Relaxed structures from a DFT study of interstitial As in InP (F-43m)

They can include metastable forms and reference structures, such as a clean host or a free molecule. Learned potentials proposed many of the starting structures, and made any amorphous part.

A periodic cell (AsIn27P27, charge +3), relaxed in DD-RSH-CAM:
55
Lattice="-8.8286 0 8.8286 0 8.8286 8.8286 -8.8286 8.8286 0" pbc="T T T"
As -8.818 8.851 2.935
P -4.405 4.418 4.378
P -7.404 7.402 4.353
P -10.258 10.256 4.387
In -5.814 5.832 5.939
In -11.768 5.886 5.897
In -3.002 3.014 5.959
In -8.826 8.841 6.084
P -7.374 4.417 7.351
P -10.316 7.327 7.39
P -4.399 7.396 7.358
P -13.226 10.267 7.36
P -7.313 10.333 7.389
P -10.252 13.241 7.367
In -11.77 2.965 8.816
In -5.793 3.016 8.756
In -2.987 5.823 8.772
In -14.697 5.886 8.824
In -8.804 5.909 8.845
In -11.739 8.837 8.85
In -5.892 8.824 8.849
In -8.827 11.751 8.854
P -10.316 4.446 10.265
P -13.2 7.326 10.271
P -7.343 7.357 10.309
P -16.198 10.253 10.333
P -10.279 10.287 10.314
P -4.43 10.337 10.266
P -13.218 13.241 10.339
P -7.316 13.215 10.27
P -10.231 16.222 10.362
In -8.815 3.144 11.772
In -11.738 5.908 11.776
In -5.886 5.905 11.769
In -14.499 8.843 11.764
In -8.81 8.824 11.775
In -3.132 8.842 11.78
In -11.736 11.751 11.769
In -5.893 11.758 11.778
In -8.821 14.511 11.775
P -10.278 7.357 13.24
P -7.346 10.292 13.237
P -13.2 10.334 13.282
P -10.319 13.212 13.282
P -16.138 13.272 13.277
P -13.259 16.156 13.277
In -8.821 5.903 14.7
In -11.735 8.823 14.695
In -5.89 8.838 14.698
In -14.692 11.789 14.729
In -8.801 11.755 14.695
P -10.319 10.338 16.157
P -13.233 13.253 16.187
P -16.142 16.155 16.156
In -8.81 8.839 17.457

A periodic cell (AsIn27P27, charge +2, net moment 1 μB), relaxed in DD-RSH-CAM:
55
Lattice="-8.8286 0 8.8286 0 8.8286 8.8286 -8.8286 8.8286 0" pbc="T T T"
In -2.922 0.038 2.896
In -5.612 2.915 2.893
In -8.859 6.185 2.888
P -10.287 10.325 4.35
P -4.356 4.457 4.387
P -7.313 7.429 4.39
In -2.902 2.966 5.836
In -5.904 5.879 5.809
In -8.83 8.876 5.831
In -5.835 0.04 5.865
In -11.805 5.975 5.883
In -8.859 2.951 6.113
P -10.273 7.384 7.306
P -4.441 7.355 7.273
P -7.341 10.317 7.281
P -13.22 10.354 7.31
P -10.29 13.288 7.287
P -7.322 4.46 7.363
In -14.589 6.043 8.65
In -2.971 5.895 8.732
In -5.914 8.82 8.737
In -8.888 11.734 8.679
In -8.808 0.047 8.784
In -5.856 2.966 8.809
In -8.837 5.921 8.801
In -11.764 8.846 8.761
P -10.299 4.428 10.243
P -7.345 7.374 10.247
P -4.376 10.244 10.18
P -16.18 10.329 10.247
P -10.314 10.31 10.233
As -7.333 13.238 10.239
P -10.359 16.244 10.175
P -13.218 7.398 10.258
P -13.233 13.288 10.253
In -8.823 2.974 11.712
In -11.748 5.916 11.697
In -5.889 5.911 11.717
In -8.865 8.797 11.676
In -14.697 8.883 11.703
In -11.826 11.764 11.684
P -8.475 12.194 12.096
P -7.424 10.384 13.143
P -10.304 7.375 13.188
P -13.247 10.327 13.198
P -10.245 13.198 13.174
P -16.185 13.271 13.174
P -13.244 16.222 13.169
In -8.823 5.908 14.629
In -11.808 8.82 14.629
In -14.735 11.802 14.633
P -13.232 13.244 16.103
P -16.207 16.238 16.095
P -10.376 10.253 16.172
In -11.772 11.809 17.616

A periodic cell (AsIn27P27, charge +1), relaxed in DD-RSH-CAM:
55
Lattice="-8.8286 0 8.8286 0 8.8286 8.8286 -8.8286 8.8286 0" pbc="T T T"
In -5.868 5.853 0.03
In -5.87 2.933 2.961
In -8.798 5.852 2.967
In -2.892 5.865 2.994
In -5.783 8.76 3.046
In -8.918 11.687 3.249
P -4.397 4.399 4.436
P -7.327 7.303 4.457
P -10.415 10.146 4.476
In -5.834 5.865 5.945
In -8.796 8.805 5.892
In -2.912 8.793 5.917
In -11.765 11.749 5.9
In -5.855 11.734 5.938
In -8.819 14.694 5.94
P -10.409 7.375 7.249
P -13.184 10.143 7.248
P -4.375 7.334 7.403
P -7.351 10.265 7.375
P -10.289 13.194 7.372
P -7.382 4.309 7.451
In -8.874 6.19 8.782
In -5.836 8.849 8.835
In -14.407 11.67 8.764
In -8.81 11.748 8.848
In -2.931 11.728 8.831
In -11.716 14.692 8.845
In -8.862 17.583 8.799
In -11.763 8.801 8.864
P -8.122 3.675 9.528
P -10.21 4.319 10.271
P -13.205 7.301 10.33
P -7.333 7.423 10.318
As -16.191 10.267 10.307
P -10.282 10.264 10.307
P -4.395 10.294 10.329
P -13.153 13.192 10.303
P -7.342 13.211 10.318
P -10.272 16.138 10.331
In -6.034 5.69 11.627
In -11.846 17.539 11.747
In -8.819 8.845 11.816
In -11.718 11.733 11.806
P -13.354 16.033 13.133
P -10.258 7.335 13.279
P -13.193 10.287 13.295
P -7.329 10.29 13.262
P -16.19 13.192 13.333
P -10.267 13.211 13.267
In -11.845 14.65 14.641
In -14.74 17.537 14.642
In -8.825 11.722 14.728
P -10.288 10.267 16.201
P -13.223 13.215 16.218
P -16.161 16.138 16.213

A periodic cell (AsIn27P27, net moment 1 μB), relaxed in DD-RSH-CAM:
55
Lattice="-8.8286 0 8.8286 0 8.8286 8.8286 -8.8286 8.8286 0" pbc="T T T"
In -8.631 6.21 2.752
In -2.923 0.107 2.857
In -5.876 2.975 2.903
P -4.385 4.442 4.346
P -7.289 7.455 4.425
P -10.274 10.361 4.351
In -2.926 2.992 5.829
In -5.86 5.887 5.822
In -11.745 6.108 5.821
In -8.781 8.947 5.837
In -8.77 2.824 5.972
P -7.344 4.433 7.305
P -4.402 7.343 7.322
P -10.218 7.438 7.3
P -13.211 10.319 7.287
P -7.319 10.36 7.33
P -10.271 13.271 7.291
In -5.861 2.952 8.758
In -8.806 5.918 8.774
In -2.907 5.885 8.78
In -11.736 8.856 8.761
In -5.861 8.854 8.768
In -8.838 11.808 8.79
As -7.206 13.337 10.111
P -10.274 4.431 10.222
P -13.204 7.363 10.189
P -7.341 7.393 10.243
P -16.161 10.306 10.229
P -10.303 10.3 10.234
P -4.409 10.356 10.223
P -13.233 13.257 10.246
P -10.323 16.262 10.219
In -8.794 2.977 11.692
In -11.752 5.91 11.684
In -5.872 5.916 11.707
In -14.699 8.801 11.659
In -8.822 8.862 11.721
In -11.921 11.64 11.679
P -9.288 12.778 12.194
P -13.226 16.265 13.123
P -10.274 7.351 13.173
P -13.303 10.192 13.201
P -7.323 10.297 13.197
P -16.152 13.259 13.175
P -10.838 12.82 13.721
In -8.789 5.91 14.649
In -5.856 8.858 14.638
In -14.682 11.784 14.636
In -11.755 8.798 14.656
P -13.105 13.231 16.002
P -16.122 16.194 16.101
P -10.291 10.2 16.191
In -14.523 14.721 17.416
In -11.734 11.786 17.573
In -17.595 17.627 17.6

A periodic cell (AsIn27P27, charge -1), relaxed in DD-RSH-CAM:
55
Lattice="-8.8286 0 8.8286 0 8.8286 8.8286 -8.8286 8.8286 0" pbc="T T T"
In -5.836 5.864 0.042
In -8.814 11.71 2.919
P -10.305 10.225 4.349
P -4.386 4.381 4.388
P -7.341 7.33 4.368
In -5.796 0.309 5.801
In -8.832 3.045 5.83
In -5.842 5.895 5.843
In -0.054 5.868 5.846
In -8.819 8.805 5.846
In -11.727 11.725 5.828
P -7.332 4.449 7.333
P -10.297 7.33 7.325
P -4.367 7.331 7.343
P -7.332 10.239 7.336
P -10.303 13.141 7.302
P -13.178 10.385 7.4
P -8.22 15.614 8.221
In -8.819 0.221 8.812
In -5.832 3.046 8.833
In -8.823 5.893 8.824
In -11.75 8.81 8.799
In -5.845 8.806 8.822
In -8.796 11.741 8.796
In -2.912 11.71 8.821
In -11.686 14.686 8.787
P -10.23 16.168 10.233
P -10.272 4.374 10.278
P -7.323 7.331 10.3
P -13.204 7.354 10.297
P -4.343 10.223 10.31
P -10.278 10.278 10.28
P -16.096 10.351 10.278
P -7.293 13.138 10.297
P -13.197 13.296 10.321
In -11.744 5.851 11.743
In -5.824 11.725 11.726
In -11.752 11.76 11.748
In -8.781 14.682 11.68
In -11.73 17.497 11.738
In -14.694 8.818 11.75
In -8.798 8.812 11.751
In -14.731 14.689 11.835
P -10.298 7.356 13.203
P -13.227 10.292 13.226
P -7.395 10.384 13.182
P -16.228 13.15 13.216
P -10.316 13.292 13.19
P -13.241 16.182 13.246
In -11.754 8.819 14.691
In -14.706 11.761 14.709
In -11.826 14.686 14.726
As -15.26 15.643 15.258
P -10.281 10.353 16.094
P -13.2 13.143 16.226

A periodic cell (AsIn27P27, net moment 1 μB), relaxed in DD-RSH-CAM:
55
Lattice="-8.8286 0 8.8286 0 8.8286 8.8286 -8.8286 8.8286 0" pbc="T T T"
In -5.859 2.916 2.973
In -2.897 5.836 2.993
In -5.799 8.668 3.029
In -8.847 11.628 3.064
P -4.384 4.383 4.439
P -7.339 7.265 4.476
P -10.349 10.179 4.469
In -5.835 5.83 5.926
In -8.794 8.806 5.881
In -2.903 8.787 5.922
In -11.761 11.721 5.901
In -5.871 11.729 5.875
In -8.813 14.668 5.906
P -7.246 4.21 7.266
P -10.361 7.387 7.299
P -13.197 10.185 7.314
P -4.389 7.326 7.386
P -7.349 10.278 7.361
P -10.292 13.195 7.367
In -5.794 8.9 8.81
In -14.608 11.642 8.809
In -8.815 11.75 8.845
In -2.959 11.666 8.844
In -11.757 14.667 8.844
In -5.856 14.658 8.849
In -8.827 17.562 8.835
In -8.735 6.479 8.901
In -11.778 8.809 8.862
P -8.424 4.135 9.271
P -13.18 7.266 10.319
P -10.298 10.278 10.31
P -13.229 13.177 10.282
P -7.332 13.195 10.325
P -10.289 16.105 10.327
P -10.409 4.182 10.429
As -16.118 10.16 10.367
P -4.385 10.254 10.364
P -7.195 7.597 10.455
In -5.957 5.763 11.705
In -11.784 11.732 11.787
In -8.809 14.658 11.802
In -11.789 17.544 11.795
In -8.84 8.901 11.859
P -13.266 16.037 13.222
P -10.263 7.327 13.266
P -13.211 10.232 13.275
P -7.296 10.259 13.282
P -16.208 13.176 13.261
P -10.279 13.165 13.258
In -8.814 11.678 14.709
In -11.774 14.607 14.715
In -14.691 17.545 14.699
P -10.268 10.24 16.219
P -13.23 13.161 16.209
P -16.16 16.109 16.202

A periodic cell (AsIn27P27, charge -3), relaxed in DD-RSH-CAM:
55
Lattice="-8.8286 0 8.8286 0 8.8286 8.8286 -8.8286 8.8286 0" pbc="T T T"
In -5.899 8.795 2.912
In -8.846 11.742 2.997
P -10.327 10.17 4.318
P -4.373 4.382 4.377
P -7.367 7.276 4.357
In -8.833 8.782 5.835
In -11.663 11.734 5.792
In -5.856 5.87 5.856
In -2.911 8.792 5.898
In -6.354 0.65 6.365
P -7.337 4.404 7.335
P -10.312 7.279 7.3
P -7.327 10.205 7.335
P -10.243 13.16 7.278
P -4.355 7.275 7.368
P -13.097 10.427 7.371
In -8.279 0.601 8.289
P -8.471 15.821 8.457
In -8.817 5.874 8.815
In -11.77 8.786 8.765
In -5.83 8.78 8.838
In -8.794 11.726 8.8
In -2.987 11.733 8.849
In -11.68 14.599 8.828
In -14.646 11.814 8.857
P -10.083 16.08 10.082
P -10.29 4.38 10.292
P -13.253 7.338 10.254
P -7.298 7.276 10.313
P -10.268 10.216 10.272
P -4.309 10.163 10.335
P -13.186 13.224 10.323
P -7.269 13.156 10.252
P -16.129 10.405 10.383
In -11.754 5.892 11.739
In -11.75 11.682 11.749
In -5.787 11.725 11.67
In -8.827 14.598 11.679
In -11.69 17.302 11.705
In -8.766 8.782 11.769
In -14.667 14.62 11.839
P -7.367 10.415 13.102
P -10.264 7.333 13.243
P -13.235 10.234 13.237
P -10.322 13.222 13.185
P -16.235 13.186 13.268
P -13.316 16.138 13.316
In -8.856 11.809 14.64
In -14.7 11.755 14.708
In -11.836 14.619 14.665
In -17.556 14.849 14.838
As -15.054 15.792 15.04
P -10.376 10.394 16.13
P -13.252 13.182 16.241
In -14.847 14.845 17.543

A periodic cell (AsIn27P27, charge -2, net moment 1 μB), relaxed in DD-RSH-CAM:
55
Lattice="-8.8286 0 8.8286 0 8.8286 8.8286 -8.8286 8.8286 0" pbc="T T T"
In -8.837 11.724 2.955
P -10.322 10.174 4.303
P -4.38 4.38 4.381
P -7.361 7.296 4.354
In -5.847 5.89 5.846
In -8.829 8.798 5.83
In -11.685 11.717 5.779
In -5.872 11.75 5.88
In -8.799 14.772 5.982
In -6.223 0.552 6.226
P -7.332 4.426 7.329
P -10.307 7.306 7.305
P -7.328 10.212 7.336
P -10.284 13.127 7.3
P -4.353 7.296 7.363
P -13.124 10.434 7.399
In -8.324 0.511 8.33
P -8.447 15.749 8.44
In -8.816 5.892 8.815
In -11.771 8.784 8.783
In -5.826 8.796 8.836
In -8.797 11.713 8.802
In -2.947 11.72 8.844
In -11.688 14.626 8.825
In -14.623 11.889 8.865
P -10.08 16.099 10.079
P -10.275 4.381 10.28
P -13.241 7.323 10.265
P -7.305 7.304 10.311
P -10.28 10.227 10.282
P -4.295 10.168 10.33
P -16.084 10.405 10.326
P -7.29 13.127 10.286
P -13.181 13.276 10.357
In -11.748 5.866 11.739
In -14.71 8.794 11.734
In -5.775 11.711 11.686
In -8.822 14.625 11.685
In -11.694 17.305 11.71
In -8.786 8.782 11.772
In -11.755 11.698 11.754
In -14.696 14.666 11.859
P -7.4 10.43 13.125
P -10.271 7.319 13.236
P -13.231 10.242 13.234
P -16.235 13.164 13.249
P -10.353 13.273 13.179
P -13.345 16.194 13.347
In -8.869 11.882 14.623
In -11.734 8.793 14.71
In -11.853 14.666 14.691
As -15.124 15.699 15.111
P -10.325 10.396 16.092
P -13.232 13.161 16.239
In -14.81 14.771 17.613

A periodic cell (AsIn27P27, charge +1), relaxed in HSE06:
55
Lattice="-8.8286 0 8.8286 0 8.8286 8.8286 -8.8286 8.8286 0" pbc="T T T"
In -2.921 0.044 2.925
In -5.805 2.916 2.966
In -8.765 6.161 2.998
P -4.371 4.437 4.395
P -10.259 10.308 4.399
P -7.228 7.412 4.493
In -2.915 2.96 5.84
In -5.849 0.019 5.861
In -8.775 2.933 5.887
In -11.766 5.929 5.851
In -5.786 5.876 5.932
In -2.871 8.786 5.93
In -8.8 8.851 5.871
P -7.335 4.436 7.334
P -10.274 7.378 7.339
P -7.222 10.223 7.3
P -13.216 10.337 7.324
P -10.258 13.259 7.274
P -4.29 7.294 7.421
In -8.757 11.722 8.548
In -14.611 5.986 8.724
In -8.786 0.045 8.795
In -5.893 2.948 8.786
In -11.731 2.969 8.817
In -8.805 5.9 8.809
In -5.786 8.783 8.84
In -11.754 8.88 8.79
In -11.633 14.627 8.911
P -10.262 4.429 10.283
P -13.181 7.393 10.284
P -7.333 7.368 10.27
P -16.154 10.313 10.291
P -4.368 10.318 10.274
As -7.315 13.239 10.28
P -13.306 13.278 10.265
P -10.265 16.261 10.28
P -10.198 10.349 10.364
P -9.534 12.439 11.105
In -11.732 5.898 11.748
In -14.684 8.846 11.738
In -8.801 2.959 11.753
In -5.897 5.927 11.767
In -8.759 8.815 11.787
In -12.064 11.753 11.787
P -10.269 7.364 13.219
P -7.31 10.306 13.237
P -16.153 13.244 13.224
P -10.233 13.176 13.184
P -13.218 16.212 13.204
P -13.252 10.22 13.324
In -8.781 5.917 14.665
In -14.681 11.808 14.7
P -16.163 16.22 16.146
P -10.27 10.324 16.176
P -13.181 13.26 16.153

A periodic cell (AsIn27P27, charge +1), relaxed in DD-RSH-CAM:
55
Lattice="-8.8286 0 8.8286 0 8.8286 8.8286 -8.8286 8.8286 0" pbc="T T T"
In -2.921 0.052 2.924
In -5.814 2.92 2.959
In -8.738 6.18 3.007
P -4.377 4.439 4.389
P -10.253 10.309 4.4
P -7.203 7.413 4.513
In -2.92 2.96 5.832
In -11.762 5.929 5.831
In -5.849 0.023 5.86
In -8.781 2.937 5.874
In -8.798 8.845 5.869
In -5.764 5.874 5.955
In -2.869 8.765 5.951
P -7.344 4.439 7.329
P -10.281 7.381 7.335
P -7.202 10.199 7.298
P -13.223 10.345 7.323
P -10.249 13.245 7.267
P -4.253 7.26 7.461
In -8.747 11.693 8.526
In -14.621 5.986 8.72
In -8.789 0.054 8.789
In -11.737 2.977 8.813
In -5.902 2.953 8.785
In -8.812 5.904 8.805
In -5.768 8.761 8.847
In -11.755 8.892 8.79
In -11.585 14.579 8.961
P -10.263 4.43 10.283
P -13.186 7.397 10.276
P -7.346 7.374 10.27
P -16.153 10.311 10.293
P -4.369 10.322 10.27
As -7.336 13.235 10.273
P -13.314 13.271 10.279
P -10.252 16.271 10.29
P -10.205 10.378 10.364
P -9.564 12.474 11.07
In -11.739 5.9 11.741
In -14.679 8.848 11.74
In -8.8 2.961 11.752
In -5.908 5.932 11.767
In -8.771 8.829 11.784
In -12.085 11.737 11.808
P -10.275 7.365 13.213
P -7.312 10.31 13.232
P -16.154 13.244 13.228
P -10.23 13.176 13.152
P -13.224 16.218 13.197
P -13.253 10.201 13.349
In -8.785 5.919 14.661
In -14.682 11.808 14.704
P -13.181 13.269 16.145
P -16.168 16.226 16.141
P -10.276 10.334 16.171

A periodic cell (AsIn27P27, charge +2, atomic moments summing to 0.5 μB), relaxed in r2SCAN+rVV10:
55
Lattice="-8.8286 0 8.8286 0 8.8286 8.8286 -8.8286 8.8286 0" pbc="T T T"
P -8.48 8.509 2.537
In -5.865 2.971 2.923
In -3.008 0.086 2.952
P -7.432 7.431 4.34
P -4.391 4.457 4.359
P -10.296 10.353 4.383
In -5.878 0.072 5.84
In -8.801 2.985 5.843
In -5.835 5.899 5.837
In -2.928 3.001 5.851
In -11.809 5.977 5.899
In -8.862 8.919 5.92
P -7.377 4.501 7.299
P -10.304 7.41 7.346
P -4.409 7.43 7.318
P -13.215 10.346 7.307
P -7.35 10.356 7.341
P -10.268 13.286 7.317
In -5.762 3.114 8.673
In -2.947 5.89 8.742
In -11.799 3.039 8.826
In -14.734 5.968 8.837
In -8.822 5.97 8.809
In -11.753 8.902 8.801
In -5.892 8.886 8.804
In -8.836 11.805 8.798
P -10.292 4.487 10.254
P -13.192 7.388 10.262
P -7.356 7.424 10.272
As -16.158 10.373 10.278
P -10.294 10.35 10.281
P -4.416 10.351 10.258
P -7.329 13.245 10.258
P -13.221 13.327 10.297
P -10.253 16.246 10.358
In -11.735 5.938 11.746
In -5.905 5.968 11.742
In -8.824 8.886 11.743
In -11.762 11.816 11.727
In -8.876 3.091 11.795
In -14.46 8.89 11.798
In -8.861 14.49 11.775
P -10.289 7.415 13.214
P -7.352 10.348 13.208
P -16.167 13.314 13.222
P -13.258 16.233 13.222
P -13.203 10.427 13.289
P -10.374 13.25 13.296
In -8.825 5.942 14.664
In -11.751 8.879 14.673
In -14.74 11.869 14.728
P -10.356 10.422 16.125
P -16.155 16.214 16.12
P -13.264 13.327 16.191
In -8.858 8.896 17.376

A periodic cell (AsIn27P27, charge +2, atomic moments summing to 0.5 μB), relaxed in r2SCAN+rVV10:
55
Lattice="-8.8286 0 8.8286 0 8.8286 8.8286 -8.8286 8.8286 0" pbc="T T T"
In -2.928 5.862 3.007
In -5.729 8.673 3.06
In -8.858 11.723 3.211
P -4.384 4.334 4.418
P -7.35 7.276 4.424
P -10.354 10.179 4.454
In -5.788 5.871 5.856
In -8.791 8.793 5.889
In -2.916 8.755 5.895
In -11.736 11.728 5.906
In -5.858 11.705 5.916
In -8.811 14.666 5.92
P -10.351 7.346 7.284
P -13.182 10.179 7.295
P -7.367 4.307 7.41
P -4.382 7.299 7.384
P -7.338 10.24 7.366
P -10.27 13.178 7.369
In -8.825 6.099 8.798
In -5.848 8.802 8.825
In -14.409 11.723 8.797
In -8.802 11.715 8.833
In -2.971 11.686 8.8
In -5.868 14.635 8.836
In -11.721 14.663 8.825
In -8.874 17.503 8.759
In -11.736 8.793 8.851
P -8.422 3.283 9.184
P -10.222 4.313 10.264
P -13.196 7.27 10.284
P -7.307 7.353 10.331
As -16.182 10.23 10.288
P -10.264 10.241 10.306
P -4.393 10.249 10.313
P -13.166 13.22 10.342
P -7.33 13.173 10.298
P -10.281 16.107 10.319
In -11.783 17.57 11.744
In -8.806 8.802 11.798
In -11.716 11.704 11.781
In -5.865 11.722 11.763
In -14.72 14.643 11.757
In -8.798 14.636 11.752
P -7.311 10.252 13.244
P -10.273 13.195 13.239
P -13.248 16.11 13.221
P -10.253 7.3 13.259
P -13.192 10.262 13.273
P -16.139 13.212 13.3
In -8.837 11.681 14.657
In -11.784 14.636 14.676
In -14.716 17.571 14.689
P -10.289 10.232 16.176
P -13.221 13.192 16.186
P -16.14 16.105 16.19

A periodic cell (AsIn27P27, atomic moments summing to 0.5 μB), relaxed in r2SCAN+rVV10:
55
Lattice="-8.8286 0 8.8286 0 8.8286 8.8286 -8.8286 8.8286 0" pbc="T T T"
In -2.901 2.932 0.059
In -5.868 5.86 0.081
In -8.783 8.809 0.075
In -5.852 2.93 2.998
In -2.901 5.822 3.03
In -8.797 5.87 3.04
In -11.75 8.81 3.007
In -8.774 11.743 2.996
In -5.771 8.639 3.173
P -4.335 4.336 4.482
P -10.241 10.253 4.465
P -7.305 7.259 4.557
In -5.679 5.859 5.942
In -14.72 8.812 5.947
In -11.663 11.735 5.939
In -8.784 14.7 5.943
In -8.8 8.779 5.952
In -2.899 8.78 5.975
In -5.869 11.735 5.955
P -7.809 4.978 6.869
P -10.416 7.421 7.392
P -13.18 10.272 7.35
P -7.343 10.26 7.426
P -10.238 13.216 7.426
P -4.341 7.333 7.467
P -7.922 3.457 8.358
In -8.989 6.051 8.936
In -11.82 8.839 8.923
In -5.852 8.819 8.888
In -8.802 11.738 8.909
In -11.682 14.7 8.907
In -14.496 11.588 9
P -13.198 13.257 10.342
P -10.275 4.39 10.388
P -13.192 7.282 10.393
P -7.334 7.345 10.351
P -10.29 10.265 10.369
P -4.377 10.281 10.36
P -7.343 13.216 10.383
P -10.252 16.166 10.389
As -16.043 10.105 10.532
In -8.809 8.808 11.839
In -11.809 11.719 11.804
In -14.719 14.679 11.814
P -10.4 13.242 13.228
P -10.269 7.322 13.309
P -7.335 10.294 13.3
P -16.152 13.212 13.313
P -13.263 16.172 13.277
P -13.193 10.252 13.352
In -8.974 11.702 14.625
In -11.817 14.702 14.767
P -10.291 10.237 16.254
P -13.233 13.208 16.26
P -16.152 16.153 16.256
